Relaxed structures: Hf2TiCN2

Films of Hf2TiCN2 with (10-10) faces were cut to different thicknesses. Each has the bulk's composition, and bare surfaces. Indices refer to the conventional cell of the ordered crystal (P-3m1). The in-plane lattice was held at the bulk's, and all atoms relaxed.

The (10-10) surface of Hf2TiCN2 (P-3m1), 5.5 Å film, relaxed in PBE (VASP):
12
Lattice="3.1852 0 0 0 7.7253 0 0 0 17.5977" pbc="T T F"
N 0 0.992 6.749
Hf 0 5.334 6.709
C 1.593 4.03 7.382
Ti 1.593 0.172 7.453
Hf 0 2.583 8.129
N 0 6.459 8.408
N 1.593 1.266 9.19
Hf 1.593 5.142 9.469
Ti 0 7.553 10.144
C 0 3.695 10.215
N 1.593 6.733 10.849
Hf 1.593 2.391 10.888

The (10-10) surface of Hf2TiCN2 (P-3m1), 8.3 Å film, relaxed in PBE (VASP):
18
Lattice="3.1852 0 0 0 7.7253 0 0 0 20.3563" pbc="T T F"
Hf 0 5.341 6.663
N 0 1.011 6.791
C 1.593 4.024 7.337
Ti 1.593 0.186 7.485
Hf 0 2.614 8.179
N 0 6.482 8.396
N 1.593 1.224 9.241
Hf 1.593 5.211 9.359
Ti 0 0 10.178
C 0 3.863 10.178
Hf 1.593 2.514 10.997
N 1.593 6.501 11.115
N 0 1.244 11.96
Hf 0 5.111 12.177
Ti 1.593 7.54 12.872
C 1.593 3.701 13.019
N 0 6.715 13.565
Hf 0 2.384 13.693

The (10-10) surface of Hf2TiCN2 (P-3m1), 11.0 Å film, relaxed in PBE (VASP):
24
Lattice="3.1852 0 0 0 7.7253 0 0 0 23.1149" pbc="T T F"
Hf 0 5.33 6.657
N 0 1.021 6.794
C 1.593 4.027 7.333
Ti 1.593 0.186 7.467
Hf 0 2.603 8.203
N 0 6.493 8.392
N 1.593 1.236 9.252
Hf 1.593 5.216 9.335
Ti 0 0.007 10.176
C 0 3.86 10.16
Hf 1.593 2.543 11.045
N 1.593 6.531 11.12
N 0 1.194 11.995
Hf 0 5.183 12.07
Ti 1.593 7.718 12.939
C 1.593 3.866 12.954
Hf 0 2.509 13.78
N 0 6.49 13.863
N 1.593 1.232 14.723
Hf 1.593 5.122 14.911
Ti 0 7.539 15.648
C 0 3.698 15.781
N 1.593 6.704 16.321
Hf 1.593 2.395 16.458
